Relaxed structures: Pt8Ag

Films of Pt8Ag with (100) faces were cut to different thicknesses. Each has the bulk's composition, and bare surfaces. The in-plane lattice was held at the bulk's, and all atoms relaxed.

The (100) surface of Pt8Ag (I4/mmm), 5.0 Å film, relaxed in r2SCAN:
9
Lattice="2.7229 0 0 0 10.1705 0 0 0 16.3919" pbc="T T F"
Pt 0 3.249 6.53
Pt 0 6.922 6.53
Pt 0 0 6.609
Pt 1.361 1.715 8.196
Ag 1.361 5.085 8.196
Pt 1.361 8.456 8.196
Pt 0 0 9.783
Pt 0 3.249 9.862
Pt 0 6.922 9.862

The (100) surface of Pt8Ag (I4/mmm), 5.0 Å film, relaxed in PBEsol:
9
Lattice="2.714 0 0 0 10.0864 0 0 0 16.3919" pbc="T T F"
Pt 0 0 6.621
Pt 0 3.256 6.554
Pt 0 6.83 6.554
Pt 1.357 1.703 8.196
Ag 1.357 5.043 8.196
Pt 1.357 8.384 8.196
Pt 0 0 9.771
Pt 0 3.256 9.838
Pt 0 6.83 9.838

The (100) surface of Pt8Ag (I4/mmm), 10.1 Å film, relaxed in r2SCAN:
18
Lattice="2.7229 0 0 0 10.1705 0 0 0 21.435" pbc="T T F"
Pt 0 0 6.474
Pt 0 2.732 6.475
Pt 0 7.439 6.475
Ag 1.361 5.085 7.593
Pt 1.361 1.48 8.391
Pt 1.361 8.69 8.391
Pt 0 3.388 9.648
Pt 0 6.782 9.648
Pt 0 0 10.248
Pt 1.361 5.085 11.187
Pt 1.361 1.697 11.787
Pt 1.361 8.474 11.787
Pt 0 3.605 13.044
Pt 0 6.565 13.044
Ag 0 0 13.842
Pt 1.361 2.354 14.96
Pt 1.361 5.085 14.961
Pt 1.361 7.817 14.96

The (100) surface of Pt8Ag (I4/mmm), 10.1 Å film, relaxed in PBEsol:
18
Lattice="2.714 0 0 0 10.0864 0 0 0 21.435" pbc="T T F"
Pt 0 0 6.487
Pt 0 2.753 6.56
Pt 0 7.333 6.56
Ag 1.357 5.043 7.682
Pt 1.357 1.434 8.406
Pt 1.357 8.652 8.406
Pt 0 3.324 9.668
Pt 0 6.762 9.668
Pt 0 0 10.272
Pt 1.357 5.043 11.163
Pt 1.357 1.719 11.767
Pt 1.357 8.368 11.767
Pt 0 3.609 13.029
Pt 0 6.477 13.029
Ag 0 0 13.753
Pt 1.357 2.29 14.875
Pt 1.357 5.043 14.948
Pt 1.357 7.796 14.875

The (100) surface of Pt8Ag (I4/mmm), 15.1 Å film, relaxed in r2SCAN:
27
Lattice="2.7229 0 0 0 10.1705 0 0 0 26.478" pbc="T T F"
Pt 0 2.719 6.427
Pt 0 7.451 6.427
Pt 0 0 6.71
Ag 1.361 5.085 7.356
Pt 1.361 1.643 8.452
Pt 1.361 8.528 8.452
Pt 0 3.649 9.612
Pt 0 6.521 9.612
Pt 0 0 10.173
Pt 1.361 1.902 11.53
Pt 1.361 5.085 11.459
Pt 1.361 8.268 11.53
Ag 0 0 13.239
Pt 0 3.489 13.239
Pt 0 6.682 13.239
Pt 1.361 1.902 14.948
Pt 1.361 8.268 14.948
Pt 1.361 5.085 15.019
Pt 0 0 16.305
Pt 0 3.649 16.866
Pt 0 6.521 16.866
Pt 1.361 1.643 18.026
Pt 1.361 8.528 18.026
Ag 1.361 5.085 19.122
Pt 0 0 19.768
Pt 0 2.719 20.051
Pt 0 7.451 20.051

The (100) surface of Pt8Ag (I4/mmm), 15.1 Å film, relaxed in PBEsol:
27
Lattice="2.714 0 0 0 10.0864 0 0 0 26.478" pbc="T T F"
Pt 0 2.693 6.601
Pt 0 7.393 6.601
Pt 0 0 6.692
Ag 1.357 5.043 7.382
Pt 1.357 1.512 8.551
Pt 1.357 8.575 8.551
Pt 0 3.606 9.546
Pt 0 6.481 9.546
Pt 0 0 10.333
Pt 1.357 5.043 11.38
Pt 1.357 1.972 11.564
Pt 1.357 8.114 11.564
Ag 0 0 13.239
Pt 0 3.564 13.239
Pt 0 6.523 13.239
Pt 1.357 1.972 14.914
Pt 1.357 8.114 14.914
Pt 1.357 5.043 15.098
Pt 0 0 16.145
Pt 0 3.606 16.932
Pt 0 6.481 16.932
Pt 1.357 1.512 17.927
Pt 1.357 8.575 17.927
Ag 1.357 5.043 19.096
Pt 0 0 19.786
Pt 0 2.693 19.877
Pt 0 7.393 19.877

The (100) surface of Pt8Ag (I4/mmm), 20.2 Å film, relaxed in r2SCAN:
36
Lattice="2.7229 0 0 0 10.1705 0 0 0 31.5211" pbc="T T F"
Pt 0 2.721 6.399
Pt 0 7.449 6.399
Pt 0 0 6.748
Ag 1.361 5.085 7.324
Pt 1.361 1.685 8.441
Pt 1.361 8.486 8.441
Pt 0 3.693 9.621
Pt 0 6.477 9.621
Pt 0 0 10.124
Pt 1.361 1.946 11.467
Pt 1.361 5.085 11.53
Pt 1.361 8.225 11.467
Ag 0 0 13.077
Pt 0 3.451 13.283
Pt 0 6.72 13.283
Pt 1.361 1.715 14.858
Pt 1.361 8.456 14.858
Pt 1.361 5.085 15.054
Pt 0 0 16.467
Pt 0 3.37 16.663
Pt 0 6.8 16.663
Pt 1.361 1.635 18.238
Pt 1.361 8.536 18.238
Ag 1.361 5.085 18.444
Pt 0 0 19.991
Pt 0 3.139 20.054
Pt 0 7.031 20.054
Pt 1.361 5.085 21.397
Pt 1.361 1.392 21.9
Pt 1.361 8.778 21.9
Pt 0 3.4 23.081
Pt 0 6.77 23.081
Ag 0 0 24.198
Pt 1.361 5.085 24.773
Pt 1.361 2.364 25.122
Pt 1.361 7.806 25.122

The (100) surface of Pt8Ag (I4/mmm), 20.2 Å film, relaxed in PBEsol:
36
Lattice="2.714 0 0 0 10.0864 0 0 0 31.5211" pbc="T T F"
Pt 0 2.707 6.565
Pt 0 7.379 6.565
Pt 0 0 6.761
Ag 1.357 5.043 7.394
Pt 1.357 1.582 8.542
Pt 1.357 8.504 8.542
Pt 0 3.65 9.602
Pt 0 6.436 9.602
Pt 0 0 10.262
Pt 1.357 1.99 11.521
Pt 1.357 5.043 11.501
Pt 1.357 8.096 11.521
Ag 0 0 13.105
Pt 0 3.5 13.311
Pt 0 6.586 13.311
Pt 1.357 1.742 14.829
Pt 1.357 8.345 14.829
Pt 1.357 5.043 15.134
Pt 0 0 16.387
Pt 0 3.302 16.692
Pt 0 6.785 16.692
Pt 1.357 1.543 18.21
Pt 1.357 8.543 18.21
Ag 1.357 5.043 18.416
Pt 0 0 20.02
Pt 0 3.053 20
Pt 0 7.034 20
Pt 1.357 5.043 21.259
Pt 1.357 1.393 21.919
Pt 1.357 8.694 21.919
Pt 0 3.461 22.979
Pt 0 6.625 22.979
Ag 0 0 24.127
Pt 1.357 5.043 24.76
Pt 1.357 2.336 24.956
Pt 1.357 7.75 24.956
